Relaxed structures: TiWPtAl3

In TiWPtAl3, every W atom was replaced by Nb or Mo. Each began in the structure of TiWPtAl3, and the atoms and the lattice relaxed within its symmetry.

TiWPtAl3 (Amm2), relaxed in OFR2 (VASP):
{"group": "Amm2", "cell": {"a": 4.176, "b": 3.632, "c": 11.789}, "sites": [["Al", "2a", 0, 0, 0.503], ["Al", "2b", 0.5, 0, 0.0017], ["Al", "2b", 0.5, 0, 0.322], ["Pt", "2b", 0.5, 0, 0.6622], ["Ti", "2a", 0, 0, 0.1679], ["W", "2a", 0, 0, 0.8433]]}

TiWPtAl3 (Amm2), relaxed in HSEsol (our DFT code):
{"group": "Amm2", "cell": {"a": 4.184, "b": 3.588, "c": 11.772}, "sites": [["Al", "2a", 0, 0, 0.5033], ["Al", "2b", 0.5, 0, 0.0016], ["Al", "2b", 0.5, 0, 0.3211], ["Pt", "2b", 0.5, 0, 0.662], ["Ti", "2a", 0, 0, 0.1689], ["W", "2a", 0, 0, 0.8431]]}

TiWPtAl3 (Amm2), relaxed in LDA (SIESTA):
{"group": "Amm2", "cell": {"a": 4.141, "b": 3.617, "c": 11.694}, "sites": [["Al", "2a", 0, 0, 0.5034], ["Al", "2b", 0.5, 0, 0.0017], ["Al", "2b", 0.5, 0, 0.3221], ["Pt", "2b", 0.5, 0, 0.6626], ["Ti", "2a", 0, 0, 0.1675], ["W", "2a", 0, 0, 0.8427]]}

TiNbPtAl3 (Amm2), relaxed in PBEsol (our DFT code):
{"group": "Amm2", "cell": {"a": 4.028, "b": 3.804, "c": 12.067}, "sites": [["Al", "2a", 0, 0, 0.5068], ["Al", "2b", 0.5, 0, 0.0066], ["Al", "2b", 0.5, 0, 0.319], ["Nb", "2a", 0, 0, 0.8444], ["Pt", "2b", 0.5, 0, 0.6594], ["Ti", "2a", 0, 0, 0.1637]]}

TiNbPtAl3 (Amm2), relaxed in OFR2 (VASP):
{"group": "Amm2", "cell": {"a": 4.023, "b": 3.804, "c": 12.084}, "sites": [["Al", "2a", 0, 0, 0.5065], ["Al", "2b", 0.5, 0, 0.0064], ["Al", "2b", 0.5, 0, 0.3196], ["Nb", "2a", 0, 0, 0.8449], ["Pt", "2b", 0.5, 0, 0.659], ["Ti", "2a", 0, 0, 0.1637]]}

TiNbPtAl3 (Amm2), relaxed in HSEsol (our DFT code):
{"group": "Amm2", "cell": {"a": 4.005, "b": 3.795, "c": 12.039}, "sites": [["Al", "2a", 0, 0, 0.5074], ["Al", "2b", 0.5, 0, 0.0072], ["Al", "2b", 0.5, 0, 0.318], ["Nb", "2a", 0, 0, 0.8451], ["Pt", "2b", 0.5, 0, 0.6585], ["Ti", "2a", 0, 0, 0.1638]]}

TiNbPtAl3 (Amm2), relaxed in HSE06 (our DFT code):
{"group": "Amm2", "cell": {"a": 4.028, "b": 3.817, "c": 12.116}, "sites": [["Al", "2a", 0, 0, 0.5074], ["Al", "2b", 0.5, 0, 0.0071], ["Al", "2b", 0.5, 0, 0.318], ["Nb", "2a", 0, 0, 0.8455], ["Pt", "2b", 0.5, 0, 0.6582], ["Ti", "2a", 0, 0, 0.1638]]}

TiMoPtAl3 (Amm2), relaxed in PBEsol (our DFT code):
{"group": "Amm2", "cell": {"a": 4.172, "b": 3.613, "c": 11.839}, "sites": [["Al", "2a", 0, 0, 0.5029], ["Al", "2b", 0.5, 0, 0.0019], ["Al", "2b", 0.5, 0, 0.3214], ["Mo", "2a", 0, 0, 0.8436], ["Pt", "2b", 0.5, 0, 0.6615], ["Ti", "2a", 0, 0, 0.1687]]}

TiMoPtAl3 (Amm2), relaxed in OFR2 (VASP):
{"group": "Amm2", "cell": {"a": 4.17, "b": 3.612, "c": 11.855}, "sites": [["Al", "2a", 0, 0, 0.5027], ["Al", "2b", 0.5, 0, 0.0017], ["Al", "2b", 0.5, 0, 0.3218], ["Mo", "2a", 0, 0, 0.8442], ["Pt", "2b", 0.5, 0, 0.6612], ["Ti", "2a", 0, 0, 0.1685]]}

TiMoPtAl3 (Amm2), relaxed in r2SCAN+SOC (our DFT code):
{"group": "Amm2", "cell": {"a": 4.193, "b": 3.608, "c": 11.902}, "sites": [["Al", "2a", 0, 0, 0.5024], ["Al", "2b", 0.5, 0, 0.0016], ["Al", "2b", 0.5, 0, 0.3218], ["Mo", "2a", 0, 0, 0.8445], ["Pt", "2b", 0.5, 0, 0.661], ["Ti", "2a", 0, 0, 0.1687]]}

TiMoPtAl3 (Amm2), relaxed in HSEsol (our DFT code):
{"group": "Amm2", "cell": {"a": 4.177, "b": 3.561, "c": 11.846}, "sites": [["Al", "2a", 0, 0, 0.5025], ["Al", "2b", 0.5, 0, 0.0015], ["Al", "2b", 0.5, 0, 0.3211], ["Mo", "2a", 0, 0, 0.844], ["Pt", "2b", 0.5, 0, 0.6608], ["Ti", "2a", 0, 0, 0.1701]]}

TiMoPtAl3 (Amm2), relaxed in HSE06 (our DFT code):
{"group": "Amm2", "cell": {"a": 4.201, "b": 3.581, "c": 11.923}, "sites": [["Al", "2a", 0, 0, 0.5025], ["Al", "2b", 0.5, 0, 0.0013], ["Al", "2b", 0.5, 0, 0.3211], ["Mo", "2a", 0, 0, 0.8445], ["Pt", "2b", 0.5, 0, 0.6605], ["Ti", "2a", 0, 0, 0.1702]]}

TiMoPtAl3 (Amm2), relaxed in LDA (SIESTA):
{"group": "Amm2", "cell": {"a": 4.138, "b": 3.591, "c": 11.766}, "sites": [["Al", "2a", 0, 0, 0.503], ["Al", "2b", 0.5, 0, 0.0017], ["Al", "2b", 0.5, 0, 0.3219], ["Mo", "2a", 0, 0, 0.8436], ["Pt", "2b", 0.5, 0, 0.6615], ["Ti", "2a", 0, 0, 0.1683]]}
